Relaxed structures: Sc2BiAlO6

Shear strain was applied to Sc2BiAlO6 between [11-20] and [0001]. The strain is the decrease of the right angle between them, in hundredths of a radian. Indices refer to the conventional cell of the ordered crystal (R3). Only the atoms relaxed in the strained cells.

Sc2BiAlO6 (R3), +2.25% shear strain between [11-20] and [0001], relaxed in PBE (VASP):
10
Lattice="2.6422 -4.827 -1.557 -0.0546 -4.8573 3.1141 -2.7515 -4.8876 -1.557" pbc="T T T"
O -0.988 -6.158 -1.934
O 0.806 -8.367 -1.627
Al -0.143 -12.335 -0.001
Sc -0.102 -9.303 -0.002
O -1.961 -8.409 0.046
Bi -0.073 -5.411 0
Sc -0.015 -2.25 0
O 2.072 -6.106 0.18
O 0.877 -8.362 1.581
O -1.295 -6.158 1.757

Sc2BiAlO6 (R3), +4.5% shear strain between [11-20] and [0001], relaxed in PBE (VASP):
10
Lattice="2.5876 -4.7966 -1.557 -0.1093 -4.8573 3.1141 -2.8062 -4.918 -1.557" pbc="T T T"
O -1.064 -6.176 -1.929
O 0.718 -8.356 -1.622
Al -0.286 -12.335 -0.003
Sc -0.203 -9.301 -0.003
O -2.061 -8.437 0.049
Bi -0.145 -5.416 0
Sc -0.029 -2.25 0
O 2.009 -6.07 0.182
O 0.788 -8.344 1.572
O -1.367 -6.175 1.754

Sc2BiAlO6 (R3), +6.75% shear strain between [11-20] and [0001], relaxed in PBE (VASP):
10
Lattice="2.5329 -4.7663 -1.557 -0.1639 -4.8573 3.1141 -2.8608 -4.9483 -1.557" pbc="T T T"
O -1.141 -6.193 -1.923
O 0.63 -8.344 -1.618
Al -0.43 -12.335 -0.005
Sc -0.304 -9.298 -0.005
Bi -0.217 -5.424 0
Sc -0.043 -2.251 0
O -2.162 -8.466 0.052
O 1.947 -6.033 0.184
O 0.699 -8.324 1.562
O -1.438 -6.19 1.753
